Relaxed structures: DyAl2Si2

Films of DyAl2Si2 were cut with (11-20) or (10-11) faces. Each has the bulk's composition, and bare surfaces. The in-plane lattice was held at the bulk's, and all atoms relaxed.

DyAl2Si2 (P-3m1), spin-polarized, not the ground state, relaxed in PBEsol:
{"group": "P-3m1", "cell": {"a": 4.143, "c": 6.603}, "sites": [["Al", "2d", "1/3", "2/3", 0.3593], ["Dy", "1a", 0, 0, 0], ["Si", "2d", "1/3", "2/3", 0.7456]]}

DyAl2Si2 (P-3m1), spin-polarized, not the ground state, relaxed in r2SCAN:
{"group": "P-3m1", "cell": {"a": 4.165, "c": 6.76}, "sites": [["Al", "2d", "1/3", "2/3", 0.3626], ["Dy", "1a", 0, 0, 0], ["Si", "2d", "1/3", "2/3", 0.7391]]}

The (10-11) surface of DyAl2Si2 (P-3m1), 12.6 Å film, spin-polarized, not the ground state, relaxed in PBEsol:
20
Lattice="4.1426 0 0 -2.0713 7.515 0 0 0 24.3931" pbc="T T F"
Al 0 5.985 6.894
Si 2.071 7.201 7.16
Si 0 3.662 7.533
Dy 2.071 1.672 7.564
Al 2.071 4.82 8.433
Al 0 0.169 9.627
Si 2.071 1.36 10.384
Dy 0 3.427 10.607
Si 2.071 5.467 10.862
Al 0 6.634 11.596
Al 2.071 1.918 12.797
Si 0 3.085 13.531
Dy 2.071 5.125 13.786
Si 0 7.192 14.01
Al 0 0.868 14.766
Al 0 3.732 15.96
Dy 0 6.88 16.829
Si 2.071 4.891 16.86
Si 0 1.351 17.233
Al 2.071 2.567 17.499
